Relaxed structures: NiCu

Films of NiCu with (10-10) faces were cut to different thicknesses. Each has the bulk's composition, and bare surfaces. Indices refer to the conventional cell of the ordered crystal (R-3m). On the cubic axes of the simpler crystal in which Ni and Cu aren't told apart, (10-10) is of the type {211}. The in-plane lattice was held at the bulk's, and all atoms relaxed.

The (10-10) surface of NiCu (R-3m), 3.6 Å film, spin-polarized, relaxed in PBEsol (VASP):
10
Lattice="12.2026 0 0 0 2.4731 0 0 0 15.856" pbc="T T F"
Ni 3.958 1.237 6.679
Cu 10.113 1.237 6.701
Cu 1.911 0 7.042
Ni 8.093 0 7.222
Ni 0 1.237 7.928
Cu 6.101 1.237 7.928
Ni 4.109 0 8.634
Cu 10.292 0 8.814
Cu 2.09 1.237 9.154
Ni 8.245 1.237 9.177

The (10-10) surface of NiCu (R-3m), 4.3 Å film, spin-polarized, relaxed in PBEsol (VASP):
12
Lattice="12.2026 0 0 0 2.4731 0 0 0 16.57" pbc="T T F"
Ni 3.88 1.237 6.603
Cu 10.147 1.237 6.771
Cu 1.897 0 7.192
Ni 8.148 0 7.29
Cu 6.072 1.237 7.632
Ni 12.168 1.237 7.997
Ni 4.102 0 8.573
Cu 10.198 0 8.938
Ni 8.122 1.237 9.28
Cu 2.171 1.237 9.378
Cu 6.124 0 9.799
Ni 0.188 0 9.967

The (10-10) surface of NiCu (R-3m), 5.0 Å film, spin-polarized, relaxed in PBEsol (VASP):
14
Lattice="12.2026 0 0 0 2.4731 0 0 0 17.284" pbc="T T F"
Cu 10.141 1.237 6.541
Ni 3.962 1.237 6.639
Cu 1.97 0 7.25
Ni 8.147 0 7.298
Cu 6.1 1.237 7.803
Ni 12.198 1.237 7.929
Ni 4.068 0 8.642
Cu 10.169 0 8.642
Ni 8.14 1.237 9.355
Cu 2.035 1.237 9.481
Cu 6.165 0 10.034
Ni 12.191 0 9.986
Ni 4.173 1.237 10.645
Cu 10.197 1.237 10.743

The (10-10) surface of NiCu (R-3m), 5.7 Å film, spin-polarized, relaxed in PBEsol (VASP):
16
Lattice="12.2026 0 0 0 2.4731 0 0 0 17.998" pbc="T T F"
Cu 10.14 1.237 6.604
Ni 3.95 1.237 6.679
Cu 1.923 0 7.127
Ni 8.137 0 7.263
Cu 6.104 1.237 7.848
Ni 12.168 1.237 7.956
Ni 4.104 0 8.671
Cu 10.161 0 8.716
Cu 2.041 1.237 9.282
Ni 8.098 1.237 9.327
Ni 0.035 0 10.042
Cu 6.098 0 10.15
Ni 4.066 1.237 10.735
Cu 10.28 1.237 10.871
Ni 8.252 0 11.319
Cu 2.062 0 11.394
